Relaxed structures from a DFT study of W on Pb's site in Pb2ZrTiO6 (R3m)

They can include metastable forms and reference structures, such as a clean host or a free molecule. Learned potentials proposed many of the starting structures, and made any amorphous part.

A periodic cell (O36Pb11Ti6WZr6, charge +2, atomic moments summing to 1.8 μB), relaxed in r2SCAN:
60
Lattice="5.7339 -6.621 -4.7477 -2.867 8.2762 -4.7477 5.7339 6.621 4.7477" pbc="T T T"
O 3.118 0.023 -7.637
O 4.213 2.499 -7.552
Ti 2.87 1.686 -6.249
O 5.532 -1.675 -5.295
O 4.381 0.931 -5.294
O 2.675 3.285 -5.348
O 4.417 5.664 -5.256
O 1.444 5.836 -5.267
O 7.247 5.93 -5.258
Pb 5.738 3.177 -4.866
Zr 2.875 5.072 -3.992
Zr 8.585 4.905 -3.877
Zr 5.692 0.016 -3.847
O 5.951 1.75 -2.864
O 4.036 3.68 -2.904
O 7.195 8.836 -2.883
O 1.495 8.982 -2.863
O 3.084 -3.36 -2.791
O 4.185 -0.898 -2.837
O 7.201 -0.948 -2.848
O 0.855 1.656 -2.775
O 6.93 4.229 -2.807
O 3.044 6.699 -2.832
O 4.218 9.131 -2.794
O 1.443 4.129 -2.731
Pb 5.593 -3.231 -2.56
Pb 8.532 1.457 -2.55
Pb 5.784 6.671 -2.48
Pb -0.084 6.753 -2.518
W 2.547 2.55 -2.137
Ti 8.632 -1.709 -1.492
Ti 2.832 -1.563 -1.52
Ti 5.767 3.304 -1.524
Ti -0.129 3.402 -1.511
Ti 2.897 8.257 -1.47
O 4.063 2.342 -0.798
O 8.413 -0.021 -0.565
O 10.082 2.347 -0.602
O 7.284 7.192 -0.628
O 4.379 12.204 -0.571
O 2.669 -0.089 -0.454
O 1.466 2.635 -0.463
O 5.521 4.909 -0.528
O 1.507 7.372 -0.522
O 2.717 9.906 -0.532
O 7.026 2.522 -0.437
O 4.388 7.589 -0.447
Pb 5.697 10.117 -0.371
Pb 8.595 5 -0.073
Pb 5.798 0.059 -0.041
Pb 2.962 5.143 0
Zr 8.634 1.604 0.835
Zr 2.872 1.663 0.923
Zr 5.864 6.682 0.878
O 4.389 10.486 1.826
O 3.086 3.455 1.889
O 7.184 5.46 1.863
O 4.23 5.997 1.94
Pb 5.787 3.304 2.243
Pb 5.771 6.535 4.668

A periodic cell (O36Pb11Ti6WZr6, charge +1, atomic moments summing to 0.9 μB), relaxed in r2SCAN:
60
Lattice="5.7339 -6.621 -4.7477 -2.867 8.2762 -4.7477 5.7339 6.621 4.7477" pbc="T T T"
O 4.211 2.357 -7.606
Ti 2.854 1.599 -6.233
O 2.78 3.346 -5.383
O 7.31 5.983 -5.367
O 5.455 -1.697 -5.254
O 4.305 0.867 -5.35
O 1.526 6.024 -5.263
Pb 5.642 3.284 -4.965
O 4.518 5.64 -5.047
Zr 5.892 -0.125 -4.004
Zr 8.523 4.97 -3.925
Zr 2.812 4.836 -3.847
O 6.839 4.252 -2.957
O 1.435 8.78 -2.988
O 3.118 -3.112 -2.868
O 4.094 -0.371 -2.884
O 5.772 1.681 -2.924
O 7.236 9.133 -2.909
O 4.02 3.452 -2.787
O 1.164 4.175 -2.846
O 8.518 6.698 -2.84
O 4.209 9.089 -2.775
O 7.112 -1.028 -2.691
Pb 8.848 1.613 -2.566
O 3.084 6.445 -2.622
Pb -0.027 6.723 -2.577
Pb 5.702 6.696 -2.555
Pb 5.58 -3.504 -2.548
W 3.969 1.412 -2.052
Ti 2.788 -1.688 -1.576
Ti 5.791 3.347 -1.575
Ti 8.525 -1.703 -1.498
Ti 0.05 3.253 -1.495
Ti 2.888 8.305 -1.536
O 2.868 0.299 -0.842
O 5.482 5.067 -0.683
O 9.951 2.49 -0.573
O 1.44 7.355 -0.579
O 2.643 9.965 -0.635
O 8.622 0.004 -0.525
O 7.122 2.638 -0.498
O 7.119 7.47 -0.549
O 4.21 2.566 -0.428
O 4.239 7.621 -0.419
O 4.441 12.451 -0.448
O 1.291 2.613 -0.344
Pb 8.741 4.895 -0.265
Pb 3.086 5.041 -0.314
Pb 5.729 -0.174 -0.174
Pb 11.29 -0.021 -0.099
Pb 5.653 9.847 -0.031
Zr 8.521 1.659 0.821
Zr 2.775 1.665 0.893
Zr 5.816 6.605 0.872
O 4.158 5.748 1.794
O 7.132 5.533 1.916
O 4.159 10.577 1.865
O 5.632 8.33 1.958
O 3.004 3.263 2.109
Pb 5.519 3.389 2.2

A periodic cell (O36Pb11Ti6WZr6, charge +2, atomic moments summing to 1.8 μB), relaxed in r2SCAN:
60
Lattice="5.7339 -6.621 -4.7477 -2.867 8.2762 -4.7477 5.7339 6.621 4.7477" pbc="T T T"
O 4.119 2.59 -7.657
Ti 2.942 1.637 -6.252
O 4.449 0.917 -5.409
O 2.765 3.295 -5.264
O 4.368 5.71 -5.264
O 7.188 5.845 -5.294
O 1.53 5.901 -5.343
O 5.761 -1.777 -5.152
Pb 0.282 3.23 -4.862
Pb 5.886 3.397 -4.833
Zr 5.626 0.09 -3.863
Zr 8.725 4.926 -3.9
Zr 2.952 4.92 -3.809
O 0.533 1.643 -2.951
O 3.063 -3.079 -2.949
O 6.014 1.827 -2.88
O 1.28 4.291 -2.859
O 8.702 6.697 -2.89
O 2.932 6.76 -2.876
O 4.136 9.272 -2.853
O 7.084 -0.894 -2.804
O 3.883 -0.11 -2.766
O 7.13 4.28 -2.831
O 1.401 8.977 -2.774
O 7.157 8.957 -2.819
O 4.404 4.066 -2.726
Pb 5.989 6.595 -2.607
Pb 5.875 -3.363 -2.454
Pb 8.502 1.631 -2.501
Pb 0.18 6.734 -2.533
W 2.255 0.924 -2.175
Ti 2.898 -1.815 -1.507
Ti 8.619 -1.653 -1.488
Ti 5.671 3.246 -1.527
Ti 0.002 3.374 -1.524
Ti 2.911 8.268 -1.524
O 1.712 2.345 -0.848
O 7.38 2.624 -0.606
O 7.284 7.316 -0.604
O 4.447 12.208 -0.577
O 2.734 -0.054 -0.481
O 8.494 -0.016 -0.497
O 10.281 2.293 -0.53
O 5.871 4.905 -0.457
O 1.519 7.312 -0.528
O 4.354 7.552 -0.536
O 2.705 9.914 -0.545
O 4.559 2.353 -0.387
Pb 8.386 4.891 -0.36
Pb 5.815 -0.048 -0.103
Pb 2.645 5.071 -0.056
Pb 11.369 0.009 -0.027
Zr 5.614 6.535 0.746
Zr 8.635 1.695 0.849
Zr 2.908 1.682 0.861
O 2.845 3.427 1.873
O 4.119 5.85 1.889
O 7.16 5.805 2.026
O 4.36 10.509 1.975
Pb 5.694 3.174 2.22

A periodic cell (O78Pb25Ti13WZr13, charge +4), relaxed in r2SCAN:
130
Lattice="11.4679 -3.3105 4.7477 8.6009 1.6552 -9.4954 2.867 8.2762 9.4954" pbc="T T T"
O 9.951 2.41 -7.581
Ti 8.621 1.685 -6.234
O 10.028 0.704 -5.361
O 7.142 0.787 -5.339
O 15.729 0.833 -5.286
O 12.852 0.859 -5.279
O 8.583 3.287 -5.319
Pb 11.67 3.243 -4.933
Zr 17.225 -0.036 -3.889
Zr 11.373 0.069 -3.787
O 8.649 1.231 -2.999
O 12.94 -0.872 -2.872
O 15.644 -0.828 -2.856
O 5.631 1.765 -2.873
O 12.723 4.21 -2.858
O 18.714 -0.877 -2.84
O 17.084 1.715 -2.841
O 11.593 1.802 -2.842
O 7.324 3.847 -2.744
O 9.888 3.878 -2.744
Pb 14.47 1.504 -2.503
Pb 11.46 6.682 -2.424
W 8.63 2.637 -2.028
Ti 14.385 -1.684 -1.489
Ti 5.569 3.333 -1.53
Ti 11.675 3.334 -1.544
Ti 17.173 3.304 -1.498
O 2.873 -0.006 -0.571
O 14.384 0.018 -0.557
O 7.325 2.328 -0.646
O 9.901 2.356 -0.628
O 17.246 4.975 -0.588
O 12.884 7.436 -0.571
O 4.34 2.448 -0.514
O 18.571 2.438 -0.506
O 12.885 2.517 -0.479
O 15.719 2.568 -0.538
O 11.402 4.923 -0.548
O 10.015 7.402 -0.544
Pb 17.192 -0.221 -0.158
Pb 5.614 -0.075 -0.013
Pb 11.552 -0.1 -0.042
Pb 14.431 4.915 -0.021
Pb 8.597 5.315 0.01
Pb 11.476 9.871 -0.015
Zr 20.068 1.752 0.695
Zr 2.851 1.64 0.884
Zr 14.378 1.623 0.88
Zr 11.508 6.589 0.891
Zr 8.587 1.804 1.089
O 10.031 0.615 1.74
O 7.095 0.708 1.845
O 11.553 -1.584 1.935
O 4.359 0.717 1.882
O 12.795 0.813 1.873
O 15.96 0.855 1.911
O 2.96 3.345 1.94
O 20.092 3.334 1.902
O 14.24 3.374 1.912
O 15.729 5.631 1.868
O 18.684 5.639 1.926
O 7.231 5.755 1.919
O 11.439 8.355 1.865
O 12.988 5.743 1.955
O 9.918 5.843 1.95
O 8.66 3.428 2.075
Pb 14.367 -1.906 2.223
Pb 8.664 -1.571 2.261
Pb 11.723 3.292 2.25
Pb 5.626 3.448 2.308
Pb 17.229 3.452 2.303
Pb 8.694 8.228 2.325
Pb 14.365 8.281 2.325
Ti 11.519 -0.047 3.231
Ti 20.081 5.006 3.242
Ti 5.725 -0.021 3.256
Ti 14.362 4.98 3.28
Ti 8.644 4.996 3.352
O 11.406 1.677 4.092
O 10.014 -0.782 4.194
O 17.263 1.564 4.242
O 5.617 1.663 4.201
O 12.919 4.133 4.241
O 15.797 4.1 4.18
O 18.688 4.061 4.224
O 4.297 4.186 4.196
O 7.133 4.209 4.238
O 14.403 6.604 4.21
O 20.093 6.605 4.196
O 8.52 6.679 4.234
O 12.874 -0.761 4.28
O 10.022 4.28 4.378
Pb 11.557 6.745 4.553
Pb 8.614 1.579 4.742
Pb 14.34 1.642 4.716
Pb 5.873 6.637 4.693
Pb 17.116 6.711 4.715
Zr 11.456 3.215 5.562
Zr 5.761 3.338 5.612
Zr 17.207 3.326 5.635
Zr 8.752 8.255 5.721
O 12.942 2.222 6.575
O 9.978 2.266 6.604
O 15.668 2.421 6.635
O 7.261 2.473 6.636
O 12.861 7.139 6.62
O 4.393 7.402 6.634
O 7.093 7.459 6.643
O 5.802 5.08 6.657
O 17.137 5.069 6.666
O 10.126 7.15 6.681
Pb 11.519 0.014 6.923
O 11.539 4.741 6.937
Pb 8.511 4.933 7.017
Pb 14.494 5.093 6.974
Ti 11.489 6.288 7.826
Ti 14.34 1.709 7.988
Ti 5.73 6.577 8.004
O 14.222 3.345 8.902
O 12.924 0.792 8.957
O 7.188 5.812 8.956
O 15.759 5.842 8.958
O 18.654 5.855 8.977
O 10.103 5.877 9.081
O 12.872 6.021 9.104
Pb 11.482 3.321 9.448
Zr 8.645 4.974 10.378
Zr 14.332 4.953 10.359
O 12.819 4.051 11.393
O 8.532 6.678 11.442

A periodic cell (O78Pb25Ti13WZr13, charge +2, atomic moments summing to 1.8 μB), relaxed in r2SCAN:
130
Lattice="11.4679 -3.3105 4.7477 8.6009 1.6552 -9.4954 2.867 8.2762 9.4954" pbc="T T T"
O 9.896 2.528 -7.608
Ti 8.607 1.656 -6.256
O 7.239 0.654 -5.364
O 8.418 3.304 -5.397
O 12.918 0.805 -5.301
O 10.088 0.927 -5.314
O 15.787 0.927 -5.284
Pb 11.545 3.199 -4.886
Zr 11.433 0.025 -3.86
Zr 17.202 -0.016 -3.885
Zr 8.6 4.965 -3.93
O 12.929 -0.97 -2.887
O 18.645 -1.028 -2.898
O 9.706 3.486 -2.881
O 12.595 4.259 -2.908
O 15.625 -0.747 -2.834
O 11.722 1.736 -2.84
O 17.31 1.708 -2.831
O 6.432 1.62 -2.668
O 7.206 3.969 -2.729
Pb 14.341 1.525 -2.498
Pb 11.502 6.657 -2.462
W 8.32 2.298 -2.021
Ti 14.345 -1.678 -1.472
Ti 11.495 3.274 -1.518
Ti 17.162 3.348 -1.501
Ti 5.6 3.413 -1.496
O 8.399 0.374 -0.976
O 9.934 2.426 -0.664
O 2.741 -0.008 -0.564
O 14.211 0.028 -0.583
O 4.364 2.356 -0.594
O 15.81 2.378 -0.554
O 11.258 4.965 -0.647
O 12.947 7.35 -0.589
O 15.839 -2.311 -0.463
O 18.606 2.461 -0.472
O 12.862 2.6 -0.476
O 17.147 4.954 -0.55
O 10.077 7.569 -0.542
O 7.192 2.708 -0.429
Pb 17.211 0.148 -0.239
Pb 11.493 -0.041 -0.075
Pb 5.718 0.06 -0.084
Pb 14.377 4.962 -0.02
Pb 8.583 5.085 -0.011
Pb 11.468 9.883 -0.041
Zr 14.333 1.641 0.888
Zr 2.856 1.663 0.874
Zr 8.611 1.682 0.938
Zr 11.473 6.594 0.859
O 15.892 0.593 1.802
O 10.086 0.654 1.816
O 15.672 5.766 1.848
O 11.626 8.345 1.85
O 11.616 -1.567 1.898
O 4.329 0.7 1.876
O 7.056 0.799 1.854
O 12.802 0.846 1.912
O 20.224 3.335 1.906
O 3 3.399 1.898
O 14.476 3.366 1.923
O 7.156 5.616 1.899
O 12.94 5.608 1.861
O 18.64 5.604 1.87
O 9.886 5.875 1.904
O 8.77 3.385 1.958
Pb 8.589 -1.658 2.308
Pb 14.152 -1.734 2.269
Pb 11.451 3.318 2.348
Pb 5.665 3.369 2.315
Pb 17.152 3.518 2.282
Pb 8.632 8.258 2.303
Pb 14.343 8.293 2.289
Ti 5.727 -0.007 3.241
Ti 11.462 0.012 3.254
Ti 8.576 4.97 3.29
Ti 14.322 4.977 3.265
Ti 20.066 4.966 3.263
O 14.287 6.643 4.137
O 10.052 -0.879 4.167
O 12.923 -0.734 4.21
O 5.58 1.677 4.189
O 11.345 1.672 4.17
O 17.017 1.667 4.196
O 18.692 4.042 4.209
O 7.204 4.059 4.235
O 12.966 4.075 4.24
O 4.351 4.277 4.185
O 15.843 4.274 4.2
O 8.454 6.629 4.198
O 19.943 6.626 4.159
O 10.079 4.273 4.254
Pb 11.44 6.647 4.627
Pb 8.594 1.639 4.734
Pb 14.257 1.684 4.733
Pb 5.811 6.639 4.717
Pb 17.159 6.637 4.718
Zr 5.704 3.307 5.64
Zr 8.684 8.359 5.65
Zr 11.44 3.337 5.683
Zr 17.171 3.338 5.662
O 10.043 7.109 6.511
O 12.89 2.273 6.64
O 15.594 2.543 6.642
O 5.831 5.085 6.613
O 4.349 7.371 6.618
O 12.792 7.365 6.562
O 7.157 2.326 6.661
O 9.891 2.458 6.65
O 17.348 5.07 6.689
O 7.112 7.522 6.664
O 11.601 4.998 6.781
Pb 11.464 -0.012 7.005
Pb 8.603 5.091 7.003
Pb 14.215 5.085 7.03
Ti 11.44 6.764 7.934
Ti 14.327 1.682 8.01
Ti 5.735 6.621 7.999
O 14.136 3.338 8.927
O 7.192 5.864 8.943
O 12.973 0.684 8.99
O 15.798 5.758 8.951
O 10.075 5.907 8.983
O 12.913 6.075 8.99
Pb 11.459 3.316 9.46
Zr 8.614 5.019 10.354
Zr 14.305 4.967 10.356
O 12.727 4.194 11.363
O 8.651 6.692 11.45

A periodic cell (O78Pb25Ti13WZr13), relaxed in r2SCAN:
130
Lattice="11.4679 -3.3105 4.7477 8.6009 1.6552 -9.4954 2.867 8.2762 9.4954" pbc="T T T"
O 9.913 2.528 -7.63
Ti 8.628 1.629 -6.254
O 10.141 0.958 -5.392
O 8.494 3.333 -5.387
O 7.236 0.739 -5.322
O 12.939 0.779 -5.346
O 15.782 0.905 -5.271
Pb 11.495 3.212 -4.947
Zr 11.576 -0.112 -4.019
Zr 17.227 -0.001 -3.883
Zr 8.586 4.801 -3.839
O 11.6 1.718 -3.007
O 18.692 -0.967 -2.908
O 15.638 -0.772 -2.88
O 9.873 -0.357 -2.859
O 9.831 3.482 -2.867
O 12.661 4.229 -2.93
O 12.926 -0.973 -2.834
O 17.327 1.75 -2.839
O 5.719 1.765 -2.796
O 6.964 4.226 -2.811
Pb 11.492 6.627 -2.467
Pb 14.455 1.578 -2.438
W 9.778 1.49 -2.044
Ti 11.503 3.236 -1.559
Ti 14.38 -1.697 -1.506
Ti 5.793 3.301 -1.462
Ti 17.221 3.328 -1.478
O 8.662 0.321 -0.804
O 2.836 0.017 -0.57
O 14.342 -0.014 -0.573
O 15.834 2.42 -0.552
O 4.251 2.493 -0.581
O 12.925 2.491 -0.553
O 17.136 5 -0.586
O 11.267 5.05 -0.641
O 10.104 7.6 -0.562
O 18.701 2.565 -0.52
O 13 7.397 -0.547
O 9.887 2.682 -0.42
O 7.033 2.668 -0.304
Pb 11.551 -0.065 -0.141
Pb 8.734 4.93 -0.092
Pb 5.674 -0.017 -0.04
Pb 17.11 -0.002 -0.019
Pb 14.378 4.978 -0.033
Zr 11.481 6.591 0.84
Zr 2.857 1.682 0.863
Zr 8.563 1.68 0.912
Zr 14.292 1.658 0.889
O 4.362 0.74 1.846
O 10.082 0.663 1.801
O 15.643 5.856 1.837
O 7.074 0.747 1.888
O 15.766 0.7 1.85
O 20.276 3.283 1.901
O 3.034 3.419 1.927
O 14.482 3.418 1.878
O 7.192 5.636 1.948
O 12.943 5.639 1.852
O 18.683 5.586 1.852
O 9.911 5.84 1.874
O 11.59 8.364 1.869
O 11.531 -1.615 2.025
O 12.796 0.889 2.004
O 8.754 3.378 2.028
Pb 14.322 8.253 2.204
Pb 8.72 -1.59 2.272
Pb 14.487 -1.613 2.274
Pb 5.669 3.299 2.286
Pb 11.407 3.288 2.335
Pb 17.205 3.268 2.291
Pb 8.649 8.237 2.312
Ti 5.778 -0.025 3.236
Ti 11.504 0.007 3.241
Ti 14.348 4.914 3.236
Ti 20.096 4.971 3.242
Ti 8.57 4.953 3.265
O 14.217 6.612 4.138
O 10.016 -0.835 4.184
O 5.628 1.671 4.156
O 11.285 1.711 4.198
O 17.008 1.712 4.176
O 12.988 4.035 4.197
O 18.696 4.081 4.179
O 4.396 4.282 4.183
O 10.154 4.345 4.247
O 15.832 4.274 4.192
O 19.958 6.622 4.167
O 8.577 6.652 4.181
O 12.883 -0.704 4.276
O 7.265 4.094 4.285
Pb 11.326 6.553 4.589
Pb 8.657 1.65 4.718
Pb 14.414 1.634 4.687
Pb 17.338 6.527 4.666
Pb 5.785 6.638 4.709
Zr 5.708 3.275 5.631
Zr 17.25 3.276 5.622
Zr 11.502 3.316 5.66
Zr 8.69 8.321 5.665
O 9.912 2.545 6.636
O 15.631 2.583 6.631
O 17.354 5.07 6.607
O 11.754 5.155 6.646
O 10.074 7.202 6.596
O 4.359 7.3 6.62
O 7.076 7.483 6.598
O 7.186 2.337 6.653
O 12.926 2.335 6.686
O 5.895 5.043 6.651
Pb 14.405 4.848 7.047
Pb 8.45 4.984 6.981
Pb 11.413 -0.035 7.052
Ti 11.479 6.627 7.94
Ti 14.326 1.629 8.035
Ti 5.738 6.646 7.982
O 14.211 3.334 8.932
O 15.884 5.671 8.949
O 7.263 5.909 8.912
O 18.728 5.873 8.934
O 13.028 6.074 8.925
O 13.014 0.701 9.031
O 10.187 5.902 9.02
Pb 11.512 3.153 9.492
Zr 8.649 4.966 10.366
Zr 14.36 4.997 10.386
O 12.77 4.171 11.341
O 8.649 6.705 11.388
Pb 14.347 4.957 14.195

A periodic cell (O78Pb25Ti13WZr13, charge -2, atomic moments summing to 1.8 μB), relaxed in r2SCAN:
130
Lattice="11.4679 -3.3105 4.7477 8.6009 1.6552 -9.4954 2.867 8.2762 9.4954" pbc="T T T"
O 9.935 2.403 -7.623
Ti 8.617 1.627 -6.226
O 10.061 0.774 -5.4
O 7.203 0.732 -5.31
O 12.903 0.764 -5.324
O 15.74 0.801 -5.297
O 8.637 3.283 -5.299
Pb 11.457 3.393 -4.857
Zr 11.501 -0.053 -3.945
Zr 17.22 -0.053 -3.866
Zr 8.547 4.878 -3.849
O 11.311 1.801 -2.98
O 15.634 -0.902 -2.918
O 12.85 4.041 -2.855
O 10.206 4.242 -2.908
O 12.905 -0.886 -2.784
O 18.702 -0.916 -2.837
O 17.139 1.696 -2.847
O 5.628 1.765 -2.819
O 7.033 4.138 -2.773
Pb 14.47 1.691 -2.472
Pb 11.406 6.45 -2.478
W 9.744 0.985 -1.838
Ti 11.435 3.226 -1.572
Ti 14.379 -1.697 -1.524
Ti 5.772 3.266 -1.471
Ti 17.192 3.328 -1.491
O 14.465 -0.053 -0.562
O 2.81 0.023 -0.598
O 8.312 0.042 -0.596
O 12.813 2.363 -0.567
O 4.184 2.534 -0.586
O 15.725 2.46 -0.578
O 9.836 2.676 -0.576
O 11.488 4.971 -0.575
O 10.026 7.436 -0.596
O 18.597 2.439 -0.548
O 17.129 4.928 -0.533
O 12.935 7.469 -0.506
O 6.984 2.593 -0.318
Pb 11.653 -0.146 -0.14
Pb 5.771 -0.043 -0.036
Pb 17.079 0.034 -0.026
Pb 8.597 4.869 -0.041
Pb 14.342 4.966 -0.044
Zr 8.633 1.603 0.827
Zr 11.455 6.559 0.847
Zr 2.869 1.639 0.891
Zr 14.254 1.632 0.88
Zr 17.221 6.605 0.867
O 10.133 0.711 1.825
O 15.83 0.825 1.833
O 14.35 3.417 1.825
O 20.087 3.389 1.846
O 4.356 0.731 1.884
O 7.048 0.834 1.924
O 2.896 3.387 1.918
O 8.583 3.371 1.935
O 7.21 5.691 1.881
O 9.909 5.745 1.871
O 12.954 5.723 1.899
O 18.689 5.709 1.889
O 15.634 5.796 1.865
O 11.434 8.34 1.858
O 11.45 -1.669 2.093
O 12.854 0.86 2.113
Pb 8.644 -1.708 2.319
Pb 14.382 -1.675 2.334
Pb 5.893 3.156 2.259
Pb 11.454 3.233 2.345
Pb 17.134 3.218 2.297
Pb 8.678 8.197 2.306
Pb 14.319 8.242 2.266
Ti 14.317 4.943 3.239
Ti 20.052 4.909 3.231
Ti 5.744 -0.031 3.254
Ti 11.47 -0.04 3.261
Ti 8.584 4.927 3.257
O 9.942 -0.787 4.215
O 5.68 1.63 4.191
O 11.278 1.661 4.203
O 17.061 1.68 4.179
O 12.896 4.041 4.154
O 7.151 4.117 4.197
O 18.619 4.113 4.175
O 10.041 4.192 4.213
O 15.755 4.15 4.161
O 8.575 6.613 4.16
O 14.295 6.572 4.2
O 20.034 6.596 4.164
O 12.828 -0.796 4.304
O 4.223 4.141 4.274
Pb 11.355 6.589 4.646
Pb 8.68 1.561 4.703
Pb 14.366 1.574 4.685
Pb 5.763 6.628 4.724
Pb 17.256 6.554 4.674
Zr 5.749 3.294 5.631
Zr 11.472 3.288 5.645
Zr 17.197 3.264 5.619
Zr 8.631 8.322 5.643
O 12.654 7.493 6.53
O 7.212 2.349 6.645
O 12.936 2.352 6.622
O 17.184 5.058 6.577
O 9.998 7.204 6.594
O 4.37 7.344 6.614
O 7.059 7.432 6.582
O 9.925 2.398 6.651
O 15.618 2.517 6.659
O 5.759 5.04 6.661
O 11.542 5.026 6.655
Pb 11.472 0.011 7.07
Pb 14.418 4.836 7.057
Pb 8.64 5.076 7.057
Ti 11.507 6.629 7.944
Ti 14.333 1.618 8.01
Ti 5.702 6.595 7.99
O 12.86 0.801 8.909
O 14.219 3.314 8.923
O 10.039 5.729 8.928
O 15.85 5.652 8.922
O 7.192 5.845 8.913
O 18.686 5.772 8.89
O 12.959 5.93 8.954
Pb 11.495 3.267 9.461
Pb 2.903 8.227 9.464
Zr 14.339 4.963 10.4
O 12.763 4.118 11.337
O 8.647 6.716 11.358

A periodic cell (O78Pb25Ti13WZr13, charge -4), relaxed in r2SCAN:
130
Lattice="11.4679 -3.3105 4.7477 8.6009 1.6552 -9.4954 2.867 8.2762 9.4954" pbc="T T T"
O 9.965 2.371 -7.612
Ti 8.624 1.633 -6.212
O 10.06 0.756 -5.4
O 7.216 0.749 -5.276
O 12.882 0.819 -5.292
O 15.739 0.792 -5.281
O 8.69 3.295 -5.288
Pb 11.464 3.405 -4.871
Zr 17.239 -0.066 -3.847
Zr 11.481 -0.024 -3.845
Zr 8.545 4.92 -3.842
O 11.205 1.892 -3.071
O 15.689 -0.958 -2.905
O 12.995 -0.902 -2.85
O 12.849 4.033 -2.901
O 10.206 4.32 -2.898
O 18.736 -0.883 -2.805
O 17.11 1.695 -2.842
O 5.59 1.764 -2.788
O 7.063 4.121 -2.757
Pb 14.556 1.796 -2.502
Pb 11.427 6.42 -2.483
W 9.768 0.983 -1.8
Ti 11.427 3.181 -1.578
Ti 14.379 -1.692 -1.528
Ti 5.768 3.281 -1.481
Ti 17.214 3.364 -1.488
O 8.195 0.107 -0.652
O 14.54 -0.063 -0.561
O 2.833 0.04 -0.591
O 18.596 2.402 -0.558
O 12.923 2.507 -0.565
O 4.16 2.575 -0.577
O 9.743 2.775 -0.638
O 11.497 4.986 -0.561
O 10.022 7.439 -0.579
O 15.781 2.426 -0.543
O 17.172 4.918 -0.482
O 12.918 7.515 -0.487
Pb 11.597 -0.058 -0.286
O 6.945 2.607 -0.295
Pb 5.811 -0.042 -0.063
Pb 17.059 0.139 -0.066
Pb 8.606 4.853 -0.093
Pb 14.292 4.888 -0.043
Pb 11.524 9.841 -0.027
Zr 8.712 1.571 0.79
Zr 11.451 6.555 0.85
Zr 14.204 1.582 0.87
Zr 2.876 1.651 0.901
Zr 17.206 6.622 0.878
O 15.846 0.866 1.832
O 14.395 3.388 1.829
O 4.356 0.791 1.93
O 7.043 0.839 1.902
O 2.828 3.416 1.923
O 8.515 3.394 1.898
O 20.07 3.429 1.853
O 7.219 5.746 1.908
O 9.919 5.72 1.869
O 12.959 5.701 1.897
O 15.651 5.774 1.897
O 18.724 5.794 1.906
O 11.413 8.336 1.875
O 10.075 0.834 2.034
O 11.393 -1.629 2.122
O 12.861 0.906 2.201
Pb 5.989 3.075 2.179
Pb 8.666 -1.762 2.345
Pb 16.997 3.229 2.265
Pb 8.64 8.17 2.302
Pb 14.344 8.291 2.323
Pb 14.395 -1.711 2.353
Pb 11.441 3.227 2.384
Ti 8.571 4.926 3.235
Ti 20.045 4.898 3.235
Ti 5.749 -0.033 3.265
Ti 11.475 -0.035 3.274
Ti 14.309 4.985 3.253
O 5.739 1.636 4.21
O 17.061 1.697 4.175
O 7.157 4.14 4.216
O 10.023 4.141 4.187
O 12.886 4.055 4.153
O 15.742 4.151 4.176
O 18.625 4.161 4.199
O 8.604 6.611 4.155
O 14.291 6.58 4.234
O 20.108 6.619 4.164
O 9.943 -0.753 4.273
O 12.82 -0.811 4.328
O 11.321 1.657 4.294
O 4.215 4.156 4.298
Pb 8.76 1.503 4.631
Pb 11.32 6.658 4.62
Pb 14.334 1.585 4.683
Pb 5.728 6.637 4.728
Pb 17.201 6.574 4.696
Zr 5.768 3.304 5.615
Zr 17.201 3.26 5.611
Zr 8.61 8.353 5.632
Zr 11.459 3.321 5.661
O 12.54 7.551 6.442
O 17.191 5.045 6.579
O 11.487 5.068 6.639
O 9.942 7.218 6.599
O 4.383 7.42 6.628
O 7.054 7.431 6.592
O 7.17 2.348 6.718
O 9.92 2.407 6.672
O 12.954 2.451 6.658
O 15.621 2.531 6.671
O 5.701 5.057 6.669
Pb 11.492 0.007 7.079
Pb 14.415 4.763 7.055
Pb 8.721 5.16 7.055
Ti 14.346 1.621 8.027
Ti 5.709 6.58 7.998
Ti 11.563 6.704 7.951
O 12.843 0.853 8.913
O 15.857 5.651 8.901
O 18.678 5.729 8.878
O 7.173 5.835 8.922
O 14.273 3.322 8.954
O 9.995 5.795 8.96
O 12.893 5.801 8.96
Pb 11.535 3.373 9.466
Zr 14.355 5.027 10.401
O 12.797 4.142 11.343
O 8.591 6.73 11.389
